Relaxed structures: C

In a sheet of pure C, one C atom in 32 was replaced by N, Si or Ge. All runs used one cell of 32 atoms, in which the atoms and the in-plane lattice relaxed.

A sheet of C, relaxed in r2SCAN (our DFT code):
32
Lattice="9.8239 0 0 -4.9119 8.5077 0 0 0 13" pbc="T T F"
C 0 0 6.5
C 2.456 0 6.5
C 4.912 0 6.5
C 7.368 0 6.5
C 1.228 0.709 6.5
C 3.684 0.709 6.5
C 6.14 0.709 6.5
C 8.596 0.709 6.5
C -1.228 2.127 6.5
C 1.228 2.127 6.5
C 3.684 2.127 6.5
C 6.14 2.127 6.5
C 0 2.836 6.5
C 2.456 2.836 6.5
C 4.912 2.836 6.5
C 7.368 2.836 6.5
C -2.456 4.254 6.5
C 0 4.254 6.5
C 2.456 4.254 6.5
C 4.912 4.254 6.5
C -1.228 4.963 6.5
C 1.228 4.963 6.5
C 3.684 4.963 6.5
C 6.14 4.963 6.5
C -3.684 6.381 6.5
C -1.228 6.381 6.5
C 1.228 6.381 6.5
C 3.684 6.381 6.5
C -2.456 7.09 6.5
C 0 7.09 6.5
C 2.456 7.09 6.5
C 4.912 7.09 6.5

N substituting for C in a sheet of C, 1 in 32, spin-polarized, relaxed in r2SCAN (our DFT code):
32
Lattice="9.8045 0 0 -4.9022 8.4909 0 0 0 13" pbc="T T F"
N 0 0 6.5
C 2.44 -0.001 6.5
C 7.365 -0.001 6.5
C 1.218 0.703 6.5
C 3.671 0.71 6.5
C 6.134 0.71 6.5
C 8.586 0.703 6.5
C -1.219 2.113 6.5
C 1.219 2.113 6.5
C 3.676 2.123 6.5
C 6.128 2.123 6.5
C 0 2.834 6.5
C 2.45 2.824 6.5
C 4.902 2.83 6.5
C 7.354 2.824 6.5
C -2.45 4.246 6.5
C 0 4.242 6.5
C 2.45 4.246 6.5
C 4.902 4.246 6.5
C -1.229 4.951 6.5
C 1.229 4.951 6.5
C 3.682 4.957 6.5
C 6.123 4.957 6.5
C -3.682 6.378 6.5
C -1.229 6.37 6.5
C 1.229 6.37 6.5
C 3.682 6.378 6.5
C -2.448 7.074 6.5
C 0 7.079 6.5
C 2.448 7.074 6.5
C 4.902 7.084 6.5
C 0 8.49 6.5

Si substituting for C in a sheet of C, 1 in 32, relaxed in r2SCAN (our DFT code):
32
Lattice="9.9034 0 0 -4.9517 8.5766 0 0 0 13" pbc="T T F"
Si 9.89 0.005 5.482
C 1.373 0.805 6.19
C 8.504 0.805 6.19
C 4.938 6.981 6.19
C 2.515 0.02 6.434
C 7.362 0.02 6.434
C 1.264 2.187 6.434
C 8.613 2.187 6.434
C 3.687 6.384 6.434
C 6.19 6.384 6.434
C -0.013 2.873 6.461
C -2.481 7.148 6.461
C 2.455 7.148 6.461
C 3.722 0.723 6.646
C 6.154 0.723 6.646
C 2.476 2.881 6.646
C 7.4 2.881 6.646
C -0.013 4.291 6.59
C -1.252 5.007 6.621
C 1.225 5.007 6.621
C 3.693 4.987 6.646
C 6.184 4.987 6.646
C -1.253 6.438 6.59
C 1.226 6.438 6.59
C -0.013 7.153 6.621
C 4.938 0.001 6.676
C 3.707 2.153 6.685
C 6.169 2.153 6.685
C 4.938 2.864 6.721
C 2.459 4.295 6.676
C 4.938 4.285 6.685
C 7.417 4.295 6.676

Ge substituting for C in a sheet of C, 1 in 32, relaxed in r2SCAN (our DFT code):
32
Lattice="9.8824 0 0 -4.9412 8.5584 0 0 0 13" pbc="T T F"
C 4.935 2.851 6.241
C 3.717 0.715 6.333
C 6.154 0.715 6.333
C 3.706 2.141 6.282
C 6.165 2.141 6.282
C 2.476 2.863 6.333
C 7.395 2.863 6.333
C 2.462 4.279 6.303
C 4.935 4.271 6.282
C 7.409 4.279 6.303
C 3.695 4.974 6.333
C 6.176 4.974 6.333
C -0.006 8.553 6.303
C -0.006 4.272 6.411
C -1.244 4.989 6.374
C 1.232 4.989 6.374
C -1.246 6.42 6.411
C 1.234 6.42 6.411
C -0.006 7.133 6.374
C 2.511 0.017 6.582
C 7.359 0.017 6.582
C 1.269 2.169 6.582
C 8.601 2.169 6.582
C -0.006 2.858 6.56
C 3.693 6.367 6.582
C 6.177 6.367 6.582
C -2.47 7.126 6.56
C 2.458 7.126 6.56
C 1.378 0.797 6.862
C 8.493 0.797 6.862
C 4.935 6.959 6.862
Ge 4.935 8.556 7.813

Ge substituting for C in a sheet of C, 1 in 32, relaxed in PBEsol (GPAW):
32
Lattice="9.8923 0 0 -4.9461 8.567 0 0 0 13" pbc="T T F"
C 4.94 2.854 6.234
C 3.72 0.715 6.328
C 6.161 0.715 6.328
C 3.709 2.143 6.276
C 6.172 2.143 6.276
C 2.478 2.866 6.328
C 7.402 2.866 6.328
C 2.464 4.284 6.299
C 4.94 4.276 6.276
C 7.417 4.284 6.299
C 3.699 4.98 6.328
C 6.182 4.98 6.328
C -0.006 8.561 6.299
C -0.006 4.276 6.41
C -1.245 4.994 6.372
C 1.233 4.994 6.372
C -1.247 6.426 6.41
C 1.235 6.426 6.41
C -0.006 7.14 6.372
C 2.513 0.015 6.584
C 7.367 0.015 6.584
C 1.269 2.171 6.584
C 8.612 2.171 6.584
C -0.006 2.861 6.561
C 3.695 6.374 6.584
C 6.185 6.374 6.584
C -2.473 7.134 6.561
C 2.461 7.134 6.561
C 1.381 0.799 6.87
C 8.499 0.799 6.87
C 4.94 6.963 6.87
Ge 4.94 8.565 7.846
